Relaxed structures: RuCo5Cu2

The amount of Ni in RuCo5Cu2 was varied, by putting it in place of one Cu atom in cells of 32 and 16 atoms. In each cell the atoms and the lattice relaxed.

Ni substituting for Cu in RuCo5Cu2 (P-6m2), 12.5% Ni, spin-polarized, relaxed in PBEsol:
{"group": "P3m1", "cell": {"a": 5.013, "c": 16.316}, "sites": [["Co", "1a", 0, 0, 0.1209], ["Co", "1a", 0, 0, 0.8799], ["Co", "1c", "2/3", "1/3", 0.0005], ["Co", "1c", "2/3", "1/3", 0.2377], ["Co", "1c", "2/3", "1/3", 0.7623], ["Co", "3d", 0.0003, 0.5001, 0.8797], ["Co", "3d", 0.0004, 0.5002, 0.1208], ["Co", "3d", 0.1657, 0.3314, 0.2392], ["Co", "3d", 0.1662, 0.3324, 0.7619], ["Co", "3d", 0.1666, 0.3332, 0.0003], ["Cu", "1a", 0, 0, 0.6329], ["Cu", "3d", 0.0021, 0.501, 0.6357], ["Cu", "3d", 0.5012, 0.0024, 0.3639], ["Ni", "1a", 0, 0, 0.3668], ["Ru", "1c", "2/3", "1/3", 0.5073], ["Ru", "3d", 0.1675, 0.335, 0.4957]]}

Ni substituting for Cu in RuCo5Cu2 (P-6m2), 25% Ni, spin-polarized, relaxed in PBEsol:
16
Lattice="2.5074 0 0 -1.2537 2.1715 0 0 0 32.5077" pbc="T T T"
Co 1.254 0.724 0.056
Co 0 1.448 2.018
Co 1.254 0.724 3.959
Ni 0 1.448 5.953
Ru 1.254 0.724 8.037
Cu 0 1.448 10.259
Co 1.254 0.724 12.331
Co 0 1.448 14.252
Co 1.254 0.724 16.218
Co 0 1.448 18.184
Co 1.254 0.724 20.105
Cu 0 1.448 22.175
Ru 1.254 0.724 24.389
Cu 0 1.448 26.604
Co 1.254 0.724 28.674
Co 0 1.448 30.595
